Relaxed structures: Cu2ZnGeSe4

In Cu2ZnGeSe4, one Cu atom in 8 (site 1 of 2) was replaced by Ag or Pt. All runs used one cell of 32 atoms, in which the atoms and the lattice relaxed.

Cu2ZnGeSe4 (I-4), relaxed in LDA:
{"group": "I-4", "cell": {"a": 5.507, "c": 10.922}, "sites": [["Cu", "2a", 0, 0, 0], ["Cu", "2c", 0, 0.5, 0.25], ["Ge", "2b", 0, 0, 0.5], ["Se", "8g", 0.2415, 0.7479, 0.1255], ["Zn", "2d", 0, 0.5, 0.75]]}

Ag substituting for Cu (site 1 of 2) in Cu2ZnGeSe4 (I-4), 1 in 8, relaxed in LDA:
{"group": "I-4", "cell": {"a": 7.847, "c": 21.847}, "sites": [["Ag", "2a", 0, 0, 0], ["Cu", "2b", 0, 0, 0.5], ["Cu", "2c", 0, 0.5, 0.25], ["Cu", "2d", 0, 0.5, 0.75], ["Cu", "8g", 0.243, 0.7517, 0.3734], ["Ge", "4e", 0, 0, 0.248], ["Ge", "4f", 0, 0.5, 0.5012], ["Se", "8g", 0.0045, 0.2547, 0.1866], ["Se", "8g", 0.0049, 0.7528, 0.438], ["Se", "8g", 0.0053, 0.25, 0.6889], ["Se", "8g", 0.0067, 0.7394, 0.9321], ["Zn", "8g", 0.2459, 0.2474, 0.3741]]}

Pt substituting for Cu (site 1 of 2) in Cu2ZnGeSe4 (I-4), 1 in 8, relaxed in LDA:
{"group": "I-4", "cell": {"a": 7.791, "c": 22.03}, "sites": [["Cu", "2b", 0, 0, 0.5], ["Cu", "2c", 0, 0.5, 0.25], ["Cu", "2d", 0, 0.5, 0.75], ["Cu", "8g", 0.2454, 0.751, 0.3737], ["Ge", "4e", 0, 0, 0.2489], ["Ge", "4f", 0, 0.5, 0.5013], ["Pt", "2a", 0, 0, 0], ["Se", "8g", 0.0047, 0.2523, 0.6881], ["Se", "8g", 0.0048, 0.7533, 0.4379], ["Se", "8g", 0.0049, 0.255, 0.1869], ["Se", "8g", 0.0082, 0.7511, 0.9342], ["Zn", "8g", 0.2477, 0.2496, 0.3747]]}
